Crystal record: MnCrS2 (P-4m2)

MnCrS2 was modelled from MnFeS2 (P-4m2) by replacing Fe by Cr.

Method
Structure relaxed by rev-vdW-DF2 in the program VASP. Also run on that structure: r2SCAN-L (VASP) and LDA (GPAW).

Computing times, on virtual CPUs of a shared Intel Xeon server
Method | k-points | One run
rev-vdW-DF2 (VASP) | 10×10×7 | not given
LDA (GPAW) | 10×10×7 | 4.1 min on 2 CPUs
r2SCAN-L (VASP) | 10×10×7 | not given
RPA@PBEsol (VASP) | n/a | not given
PBEsol+DMFT (w2dynamics) | 16×16×10 | not given
One run is the wall time to compute the 4-atom cell from scratch, at fixed geometry with those k-points, plus any analysis of its bands, orbitals and charges, which differs between methods. The RPA's time for a cell covers about twenty starts of its program, on the primitive cell and several k-meshes, which count as one run. DMFT's k-points and times are for primitive cells, which can have fewer atoms, and one run covers its bands and all the iterations of its loop.

The formation energy's elemental references include antiferromagnetic fcc Mn and the S8 molecule. The Fermi velocity is from interpolated bands, which at times puts it 10 to 20% too low. r2SCAN-L is an orbital-free form of r2SCAN, which takes the density's Laplacian in place of the kinetic energy density. The density of states is a broadened average over interpolated bands, and can be 20% or more from the value at the Fermi level itself. Bulk MnCrS2 was computed with parallel spins. At its relaxed geometry under rev-vdW-DF2, the lower of two antiparallel starts ends about 15 meV per magnetic atom lower, so the moment, gap and stability given are not the ground state's.

Structure
The crystal is tetragonal (P-4m2). Its primitive cell in extended XYZ format, in Å:
4
Lattice="-3.4652 0 0 0 -3.4652 0 0 0 5.5105" pbc="T T T"
S 0 -1.733 1.46
S -1.733 0 4.051
Mn 0 0 0
Cr -1.733 -1.733 0

Properties
Formation energy (eV/atom): rev-vdW-DF2 gives −0.577
Spin moment per atom (μB): rev-vdW-DF2 gives 0.41, r2SCAN-L gives 0.44, LDA gives 0.39
Volume per atom (Å³): rev-vdW-DF2 gives 16.54
Density of states at E_F (states/eV per atom): rev-vdW-DF2 gives 0.77, r2SCAN-L gives 0.60, LDA gives 0.84
Mean Fermi velocity (10⁵ m/s): rev-vdW-DF2 gives 2.3, r2SCAN-L gives 2.4, LDA gives 2.3

It has no band gap in rev-vdW-DF2, and the states at the Fermi level are mainly Cr d and Mn d. The hybrid HSE06+D3(BJ) in the program VASP has no result, as it failed a test of convergence. Dynamical mean-field theory (PBEsol+DMFT in w2dynamics; U = 4.5 eV and J = 0.7 eV on Cr d; U = 6 eV and J = 0.76 eV on Mn d; a static U of 3 eV on S p) describes the paramagnet at 600 K. Such results depend on U and J, and some true Mott insulators stay metals. The paramagnet is a metal whose quasiparticles are damped, so its mass enhancement is rough. It has a mass enhancement of 2.5 and unscreened d moments of up to 1.4 μB.

Experiment
A sample of this composition has been made, with a cell that fits Fm-3m (Petrakovskii et al., 1999).

Stability
The RPA's numerical error is about 5 meV per atom in a crystal with a clear gap and 15 in one without (40 in a magnetic metal), or at times three times that, so it doesn't resolve smaller differences. Its formation energies count from magnetic elements whose own energies can be 0.1 to 0.2 eV per atom off. In RPA@PBEsol (VASP), at the rev-vdW-DF2 geometry and so with some strain energy, this crystal's formation energy from the elements is −0.523 eV/atom.